Magnetic moments of HfFe6Ge6 (P6/mmm)

The starting structure is Materials Project mp-19725.

Method
VASP relaxed the atoms and the lattice in PBE, with PBE PAW potentials (Fe_pv, Ge_d, Hf_pv), a 520 eV cutoff, Gaussian smearing of 0.1 eV and 6×6×3 k-points along the computed cell's own vectors. The spins are collinear and spin–orbit coupling is left out, so no moment has an orbital part. An atom's moment is the part within a sphere round it, so the atoms' moments needn't add up to the cell's. In a test, such moments on V to Ni lay typically 0.2 to 0.4 μB from measured ordered moments. In a test, a search of spin orders like the one below ended with antiparallel spins for three in four known antiferromagnets, and with parallel ones for seven in eight ferromagnets.

Computing times, on virtual CPUs of a shared Intel Xeon server
Method | k-points | Work | Runs | Total CPU time
PBE (VASP) | 6×6×3 | 1 cell of 13 atoms, relaxed | 8 | 9.7 h
A total includes any relaxation, mostly from another method's geometry, and further runs for band edges, spin states, other properties or references, whose cells and meshes can differ.

The PBE formation energy is against the pure elements, each relaxed by the same method, and has no fitted corrections. In a test on known compounds, such values lay typically 0.05 eV per atom from measured enthalpies, and over 0.18 in one case of ten. It doesn't show whether the crystal is stable against other compounds.

Structure
The crystal is hexagonal (P6/mmm). Its 13-atom cell in fractional coordinates:
a, b, c = 5.055, 5.055, 8.082 Å; α, β, γ = 90°, 90°, 120°
Fe 0 0.5 0.2492
Fe 0.5 0 0.2492
Fe 0.5 0.5 0.2492
Fe 0 0.5 0.7508
Fe 0.5 0 0.7508
Fe 0.5 0.5 0.7508
Ge 0 0 0.6598
Ge 0.6667 0.3333 0
Ge 0.3333 0.6667 0
Ge 0.6667 0.3333 0.5
Ge 0.3333 0.6667 0.5
Ge 0 0 0.3402
Hf 0 0 0

Spin moments in μB, in the same order of atoms:
PBE: 1.99 1.99 1.99 −1.99 −1.99 −1.99 0.04 0.00 0.00 0.00 0.00 −0.04 0.00

Results
Property | Method and value
Net spin moment of the 13-atom cell | PBE gives 0.00 μB
Formation energy | PBE gives −0.246 eV/atom
Volume | PBE gives 13.76 Å³ per atom

In PBE the state given has antiparallel spins that cancel, and no gap or one of under 0.1 eV. Its spins started with sizes of 3 μB on Fe. The crystal was first relaxed from a start with parallel spins, and two other patterns of signs were then tried at that geometry. The lower lay 35 meV per atom of Fe below the first state, so it was relaxed in its turn and is the one given. The first had parallel spins, with a net moment of 10.30 μB for this cell. An order that wasn't tried may lie lower. The relaxation kept the symmetry of the atoms and their starting spins. Any distortions of under 0.02 Å were then averaged out.

Experiment
The measured lattice constant a is 5.025 Å (Schobinger-Papamantellos et al., 1998; one of 2 reports), while PBE gives 5.055 Å. The measured lattice constant c is 8.0149 Å (Schobinger-Papamantellos et al., 1998; one of 2 reports), while PBE gives 8.082 Å. The measured ordered moment of Fe is 1.9 μB (quoted by Mazet et al., 2003; one of 2 reports; it includes the orbital moment), while PBE gives 1.99 μB.